Relaxed structures: MoGeO4

The Ge and Mo atoms of MoGeO4 were arranged in different patterns on the sites that they share. All patterns used one cell of 24 atoms with 8 of these sites, and the atoms and the lattice relaxed.

MoGeO4 (I41md), spin-polarized, relaxed in PBEsol (GPAW):
{"group": "I4_1md", "cell": {"a": 6.39, "c": 6.111}, "sites": [["Ge", "4a", 0, 0, 0.0012], ["Mo", "4a", 0, 0, 0.501], ["O", "8b", 0, 0.1928, 0.7592], ["O", "8b", 0, 0.1944, 0.2408]]}

MoGeO4 (P-421m), spin-polarized, relaxed in PBEsol (GPAW) (doubtful):
{"group": "P-42_1m", "cell": {"a": 4.515, "c": 6.112}, "sites": [["Ge", "2c", 0, 0.5, 0.6168], ["Mo", "2c", 0, 0.5, 0.1243], ["O", "4e", 0.1914, 0.3086, 0.8649], ["O", "4e", 0.196, 0.304, 0.3804]]}

MoGeO4 (Pmmm), spin-polarized, relaxed in r2SCAN (VASP):
{"group": "Pmmm", "cell": {"a": 2.877, "b": 6.596, "c": 6.599}, "sites": [["Ge", "1b", 0.5, 0, 0], ["Ge", "1e", 0, 0.5, 0], ["Mo", "1c", 0, 0, 0.5], ["Mo", "1h", 0.5, 0.5, 0.5], ["O", "2m", 0, 0.1932, 0], ["O", "2n", 0, 0.2905, 0.5], ["O", "2s", 0.5, 0, 0.2866], ["O", "2t", 0.5, 0.5, 0.1859]]}

MoGeO4 (Pmmm), spin-polarized, relaxed in PBEsol (GPAW) (doubtful):
{"group": "Pmmm", "cell": {"a": 2.841, "b": 6.591, "c": 6.627}, "sites": [["Ge", "1b", 0.5, 0, 0], ["Ge", "1c", 0, 0, 0.5], ["Mo", "1e", 0, 0.5, 0], ["Mo", "1h", 0.5, 0.5, 0.5], ["O", "2m", 0, 0.1908, 0], ["O", "2n", 0, 0.288, 0.5], ["O", "2s", 0.5, 0, 0.3054], ["O", "2t", 0.5, 0.5, 0.2133]]}
